Orthorhombic WMoPtNi from first principles

WMoPtNi was modelled from VMoPtNi (Pmmm) by replacing V by W.

We optimised the atoms and lattice with plane-wave r2SCAN in our DFT code, keeping the symmetry. For comparison we relaxed it with the hybrid HSE06 (our DFT code).

Computing times, on virtual CPUs of a shared AMD EPYC server
Method | k-points | One run
r2SCAN (our DFT code) | 11×11×10 | 70 s on 1 CPU
TM (VASP) | 11×11×10 | not given
SCAN (VASP) | 11×11×10 | not given
HSE06 (our DFT code) | 9×9×8 | 50 s on 4 CPUs
HSEsol (our DFT code) | 9×9×8 | 50 s on 4 CPUs
One run is the wall time to compute the 4-atom cell from scratch, at fixed geometry with those k-points, plus any analysis of its bands, orbitals and charges, which differs between methods.

The properties listed below are for a state with no moment on Ni. The plasma energy is the unscreened one, from the bands' slopes on the Fermi surface, which was sampled on a fine grid of its own, and not on the k-mesh. It is not the plasmon's energy, which is shifted by transitions between bands. Among metals that have been measured, Drude fits to optical data mostly come within 10% of such values for simple and noble metals. They are up to about 40% lower for transition metals and their compounds, and lower still for strongly correlated ones. The mean over directions is a root mean square. Spin-orbit coupling can matter with Pt and W: in tests on metals with 5d elements, it lowered the plasma energy by 5% typically and 17% at most. The resistivity is only the part that phonons cause in a perfect, ordered crystal, by the Boltzmann equation with harmonic phonons and no thermal expansion. In tests, half of 74 compounds measured 1.1 to 2 times r2SCAN's value, or 1.2 to 2.1 times PBEsol's, in part from their defects. A quarter measured more, carbides often several times as much, and a few about a third less than was computed. Spin-orbit coupling is left out, and can matter with Pt or W: in tests with Ta, W, Re, Ir and Pt, leaving it out put the resistivity 4 to 36% low. The mean over directions is the inverse of the mean conductivity, and is near a polycrystal's value. HSE06 tends to make a metal's bands too wide and its moments too large, so a GGA is often nearer to measurement.

The crystal is orthorhombic (Pmmm). Its primitive cell in fractional coordinates:
a, b, c = 3.728, 3.758, 4.046 Å; α, β, γ = 90°, 90°, 90°
W 0 0 0
Ni 0 0.5 0.5
Mo 0.5 0.5 0
Pt 0.5 0 0.5

At 0 K, r2SCAN finds no imaginary vibration in a supercell of 192 atoms, though the machine-learned potential PET-OMat-S finds a vibration that is very soft or unstable.

Formation energy (eV/atom): r2SCAN gives −0.086, HSE06 gives −0.037
Volume per atom (Å³): r2SCAN gives 14.17, HSE06 gives 14.01
Resistivity from phonons at 300 K (mean over directions), in μΩ cm: r2SCAN gives 21.9
Drude plasma energy (mean over directions), in eV: r2SCAN gives 5.48

It has no band gap in r2SCAN. It has none in HSE06 or HSEsol either.